Relaxed structures: GeBi2Te4

The amount of Y in GeBi2Te4 was varied, by putting it in place of one Bi atom in cells of 49, 28 and 14 atoms. In each cell the atoms and the lattice relaxed.

GeBi2Te4 (R-3m), relaxed in vdW-DF-cx (SIESTA):
{"group": "R-3m", "cell": {"a": 4.371, "c": 41.458}, "sites": [["Bi", "6c", 0, 0, 0.424], ["Ge", "3a", 0, 0, 0], ["Te", "6c", 0, 0, 0.1333], ["Te", "6c", 0, 0, 0.2931]]}

Y substituting for Bi in GeBi2Te4 (R-3m), 7.14% Y, relaxed in r2SCAN+rVV10 (our DFT code):
{"group": "R3", "cell": {"a": 11.47, "c": 41.979}, "sites": [["Bi", "3a", 0, 0, 0.4341], ["Bi", "9b", 0.045, 0.8089, 0.1012], ["Bi", "9b", 0.0498, 0.8095, 0.947], ["Bi", "9b", 0.1407, 0.4269, 0.2803], ["Bi", "9b", 0.1429, 0.4288, 0.4347], ["Ge", "3a", 0, 0, 0.8575], ["Ge", "9b", 0.0542, 0.818, 0.5233], ["Ge", "9b", 0.1428, 0.4269, 0.8573], ["Te", "3a", 0, 0, 0.1511], ["Te", "3a", 0, 0, 0.563], ["Te", "3a", 0, 0, 0.7266], ["Te", "3a", 0, 0, 0.9878], ["Te", "9b", 0.0465, 0.809, 0.6548], ["Te", "9b", 0.0471, 0.8135, 0.2305], ["Te", "9b", 0.0476, 0.8094, 0.3931], ["Te", "9b", 0.0477, 0.8095, 0.8179], ["Te", "9b", 0.1426, 0.4286, 0.1514], ["Te", "9b", 0.1428, 0.429, 0.5631], ["Te", "9b", 0.143, 0.4288, 0.7266], ["Te", "9b", 0.1463, 0.4333, 0.9868], ["Y", "3a", 0, 0, 0.2756]]}

Y substituting for Bi in GeBi2Te4 (R-3m), 7.14% Y, relaxed in rVV10 (our DFT code):
{"group": "R3", "cell": {"a": 11.724, "c": 41.901}, "sites": [["Bi", "3a", 0, 0, 0.7106], ["Bi", "9b", 0.0472, 0.238, 0.3767], ["Bi", "9b", 0.0476, 0.24, 0.5273], ["Bi", "9b", 0.1421, 0.7113, 0.7102], ["Bi", "9b", 0.1429, 0.7168, 0.8605], ["Ge", "3a", 0, 0, 0.2851], ["Ge", "9b", 0.0494, 0.2404, 0.9524], ["Ge", "9b", 0.1509, 0.7204, 0.2862], ["Te", "3a", 0, 0, 0.1525], ["Te", "3a", 0, 0, 0.4188], ["Te", "3a", 0, 0, 0.5785], ["Te", "3a", 0, 0, 0.9928], ["Te", "9b", 0.0457, 0.2299, 0.8206], ["Te", "9b", 0.0472, 0.2379, 0.6591], ["Te", "9b", 0.0473, 0.2378, 0.0855], ["Te", "9b", 0.0475, 0.2378, 0.2451], ["Te", "9b", 0.1426, 0.7138, 0.1522], ["Te", "9b", 0.1427, 0.7144, 0.9926], ["Te", "9b", 0.1427, 0.7143, 0.4188], ["Te", "9b", 0.1468, 0.7137, 0.5778], ["Y", "3a", 0, 0, 0.8665]]}

Y substituting for Bi in GeBi2Te4 (R-3m), 12.5% Y, relaxed in r2SCAN+rVV10 (our DFT code):
{"group": "R3m", "cell": {"a": 8.664, "c": 42.14}, "sites": [["Bi", "3a", 0, 0, 0.576], ["Bi", "9b", 0.0012, 0.5006, 0.578], ["Bi", "9b", 0.0038, 0.5019, 0.4238], ["Ge", "3a", 0, 0, 0.9954], ["Ge", "9b", 0.0046, 0.5023, 0.0013], ["Te", "3a", 0, 0, 0.131], ["Te", "3a", 0, 0, 0.2943], ["Te", "3a", 0, 0, 0.7063], ["Te", "3a", 0, 0, 0.8702], ["Te", "9b", 0.0002, 0.5001, 0.2941], ["Te", "9b", 0.0015, 0.5007, 0.8696], ["Te", "9b", 0.0081, 0.5041, 0.1294], ["Te", "9b", 0.1698, 0.3397, 0.0399], ["Y", "3a", 0, 0, 0.4181]]}

Y substituting for Bi in GeBi2Te4 (R-3m), 12.5% Y, relaxed in rVV10 (our DFT code):
{"group": "R3m", "cell": {"a": 8.851, "c": 42.028}, "sites": [["Bi", "3a", 0, 0, 0.5743], ["Bi", "9b", 0.0014, 0.5007, 0.576], ["Bi", "9b", 0.0034, 0.5017, 0.4258], ["Ge", "3a", 0, 0, 0.996], ["Ge", "9b", 0.0038, 0.5019, 0.0011], ["Te", "3a", 0, 0, 0.1338], ["Te", "3a", 0, 0, 0.2932], ["Te", "3a", 0, 0, 0.7075], ["Te", "3a", 0, 0, 0.8675], ["Te", "9b", 0, 0.5, 0.2933], ["Te", "9b", 0.0011, 0.5005, 0.867], ["Te", "9b", 0.0114, 0.5057, 0.1316], ["Te", "9b", 0.1699, 0.3397, 0.0413], ["Y", "3a", 0, 0, 0.4192]]}

Y substituting for Bi in GeBi2Te4 (R-3m), 25% Y, relaxed in r2SCAN+rVV10 (our DFT code) (doubtful):
14
Lattice="2.1642 3.7484 0 -4.3283 0 0 -2.1642 -1.2495 27.9116" pbc="T T T"
Te -2.164 1.249 1.743
Y 0 2.499 3.729
Te -4.328 0 5.356
Te -2.164 1.249 8.472
Bi 0 2.499 10.195
Te -4.328 0 12.342
Ge -2.164 1.249 13.947
Te 0 2.499 15.648
Bi -4.328 0 17.694
Te -2.164 1.249 19.459
Te 0 2.499 22.425
Bi -4.328 0 24.15
Te -2.164 1.249 26.299
Ge 0 2.499 27.877

Y substituting for Bi in GeBi2Te4 (R-3m), 25% Y, relaxed in rVV10 (our DFT code):
14
Lattice="2.2078 3.8239 0 -4.4155 0 0 -2.2078 -1.2746 27.9502" pbc="T T T"
Te -2.208 1.275 1.82
Y 0 2.549 3.781
Te -4.416 0 5.415
Te -2.208 1.275 8.389
Bi 0 2.549 10.129
Te -4.416 0 12.33
Ge -2.208 1.275 13.958
Te 0 2.549 15.735
Bi -4.416 0 17.794
Te -2.208 1.275 19.594
Te 0 2.549 22.357
Bi -4.416 0 24.105
Te -2.208 1.275 26.309
Ge 0 2.549 27.911

Y substituting for Bi in GeBi2Te4 (R-3m), 25% Y, relaxed in vdW-DF-cx (SIESTA):
14
Lattice="2.1743 3.7659 0 -4.3485 0 0 -2.1743 -1.2553 27.7527" pbc="T T T"
Te -2.174 1.255 1.794
Y 0 2.511 3.739
Te -4.349 0 5.365
Te -2.174 1.255 8.324
Bi 0 2.511 10.08
Te -4.349 0 12.239
Ge -2.174 1.255 13.865
Te 0 2.511 15.607
Bi -4.349 0 17.651
Te -2.174 1.255 19.452
Te 0 2.511 22.204
Bi -4.349 0 23.965
Te -2.174 1.255 26.128
Ge 0 2.511 27.732
